Relaxed structures: Bi3Te2S

In Bi3Te2S, one Bi atom in 18 (next to 3 Bi) was replaced by Cr or Ta. All runs used one cell of 36 atoms, in which the atoms and the lattice relaxed.

Bi3Te2S (P-3m1), relaxed in rVV10:
{"group": "P-3m1", "cell": {"a": 4.416, "c": 23.683}, "sites": [["Bi", "2c", 0, 0, 0.1002], ["Bi", "2d", "1/3", "2/3", 0.2774], ["Bi", "2d", "1/3", "2/3", 0.5366], ["S", "2d", "1/3", "2/3", 0.0479], ["Te", "2c", 0, 0, 0.3536], ["Te", "2d", "1/3", "2/3", 0.8102]]}

Bi3Te2S (P-3m1), relaxed in HSE06+D3(BJ):
{"group": "P-3m1", "cell": {"a": 4.255, "c": 23.134}, "sites": [["Bi", "2c", 0, 0, 0.1035], ["Bi", "2d", "1/3", "2/3", 0.2797], ["Bi", "2d", "1/3", "2/3", 0.5367], ["S", "2d", "1/3", "2/3", 0.0509], ["Te", "2c", 0, 0, 0.3558], ["Te", "2d", "1/3", "2/3", 0.8077]]}

Cr substituting for Bi (next to 3 Bi) in Bi3Te2S (P-3m1), 1 in 18, spin-polarized, relaxed in rVV10:
{"group": "P31m", "cell": {"a": 7.577, "c": 23.616}, "sites": [["Bi", "1a", 0, 0, 0.7171], ["Bi", "2b", "1/3", "2/3", 0.4644], ["Bi", "2b", "1/3", "2/3", 0.7197], ["Bi", "3c", 0, 0.2829, 0.5264], ["Bi", "3c", 0, 0.3324, 0.2832], ["Bi", "3c", 0, 0.6641, 0.1033], ["Bi", "3c", 0, 0.6669, 0.8987], ["Cr", "1a", 0, 0, 0.4413], ["S", "1a", 0, 0, 0.953], ["S", "2b", "1/3", "2/3", 0.9528], ["S", "3c", 0, 0.3328, 0.0503], ["Te", "1a", 0, 0, 0.1967], ["Te", "2b", "1/3", "2/3", 0.1952], ["Te", "3c", 0, 0.3326, 0.809], ["Te", "3c", 0, 0.6629, 0.6419], ["Te", "3c", 0, 0.6822, 0.3631]]}

Cr substituting for Bi (next to 3 Bi) in Bi3Te2S (P-3m1), 1 in 18, spin-polarized, relaxed in r2SCAN+D3(BJ):
{"group": "P31m", "cell": {"a": 7.409, "c": 23.703}, "sites": [["Bi", "1a", 0, 0, 0.7174], ["Bi", "2b", "1/3", "2/3", 0.4644], ["Bi", "2b", "1/3", "2/3", 0.7202], ["Bi", "3c", 0, 0.285, 0.5253], ["Bi", "3c", 0, 0.3304, 0.2834], ["Bi", "3c", 0, 0.6631, 0.1062], ["Bi", "3c", 0, 0.6668, 0.896], ["Cr", "1a", 0, 0, 0.4401], ["S", "1a", 0, 0, 0.9495], ["S", "2b", "1/3", "2/3", 0.9492], ["S", "3c", 0, 0.3341, 0.0541], ["Te", "1a", 0, 0, 0.1979], ["Te", "2b", "1/3", "2/3", 0.196], ["Te", "3c", 0, 0.3323, 0.808], ["Te", "3c", 0, 0.6628, 0.6439], ["Te", "3c", 0, 0.6795, 0.3616]]}

Ta substituting for Bi (next to 3 Bi) in Bi3Te2S (P-3m1), 1 in 18, spin-polarized, relaxed in rVV10:
36
Lattice="6.5427 -3.7774 -0.0623 -6.5445 -3.7807 0.0312 0.1679 -0.0969 -23.7637" pbc="T T T"
S 4.371 -5.06 -22.657
S 0.02 -5.04 -22.626
S 2.226 -1.288 -22.648
Bi 2.197 -3.793 -21.372
Bi 6.571 -3.796 -21.416
Bi -2.163 -3.791 -21.341
Te 4.423 -2.557 -19.251
Te 2.214 -6.334 -19.231
Te 0.045 -2.535 -19.2
Bi 0.025 -5.083 -17.115
Bi 4.41 -5.042 -17.146
Bi 2.24 -1.296 -17.088
Te 2.197 -3.849 -15.271
Te 6.641 -3.837 -15.343
Te -2.115 -3.763 -15.24
Bi 4.363 -2.522 -12.954
Bi -4.178 -3.088 -12.282
Bi 0.581 -2.4 -12.313
Bi -0.076 -5.115 -10.913
Bi 4.388 -4.939 -10.944
Ta 2.979 -1.722 -10.546
Te 0.735 -0.427 -9.155
Te -2.194 -3.926 -8.51
Te 2.299 -3.699 -8.542
Bi -4.524 -2.7 -6.708
Bi 4.705 -2.719 -6.748
Bi 0.072 -2.294 -6.739
Te 2.189 -1.266 -4.738
Te 4.149 -5.027 -4.626
Te -0.119 -4.864 -4.595
Bi 6.496 -3.753 -2.588
Bi 2.168 -3.836 -2.444
Bi -2.14 -3.744 -2.413
S 4.36 -2.52 -1.252
S 2.051 -6.259 -1.213
S -0.101 -2.431 -1.182

Ta substituting for Bi (next to 3 Bi) in Bi3Te2S (P-3m1), 1 in 18, spin-polarized, relaxed in r2SCAN+D3(BJ):
36
Lattice="6.3821 -3.6847 -0.0823 -6.3975 -3.7114 0.0412 0.2176 -0.1256 -23.8544" pbc="T T T"
S 4.291 -4.961 -22.663
S 0.042 -4.952 -22.621
S 2.195 -1.27 -22.643
Bi 2.174 -3.727 -21.386
Bi 6.442 -3.722 -21.438
Bi -2.085 -3.734 -21.345
Te 2.184 -6.212 -19.282
Te 4.343 -2.51 -19.298
Te 0.072 -2.501 -19.241
Bi 0.054 -4.99 -17.177
Bi 4.33 -4.952 -17.219
Bi 2.22 -1.285 -17.157
Te 6.507 -3.76 -15.455
Te 2.185 -3.777 -15.369
Te -2.037 -3.719 -15.327
Bi 4.3 -2.486 -12.976
Bi -4.044 -3.048 -12.276
Bi 0.6 -2.374 -12.317
Bi -0.048 -5.024 -10.975
Bi 4.309 -4.847 -11.016
Ta 2.93 -1.694 -10.594
Te 0.759 -0.441 -9.198
Te 2.333 -3.644 -8.587
Te -2.078 -3.914 -8.546
Bi 0.117 -2.255 -6.855
Bi -4.389 -2.689 -6.814
Bi 4.671 -2.699 -6.732
Te 2.08 -1.204 -4.789
Te 4.054 -4.91 -4.678
Te -0.12 -4.772 -4.637
Bi 6.31 -3.646 -2.686
Bi -2.101 -3.675 -2.504
Bi 2.114 -3.744 -2.545
S 1.983 -6.093 -1.322
S -0.131 -2.387 -1.281
S 4.233 -2.447 -1.334
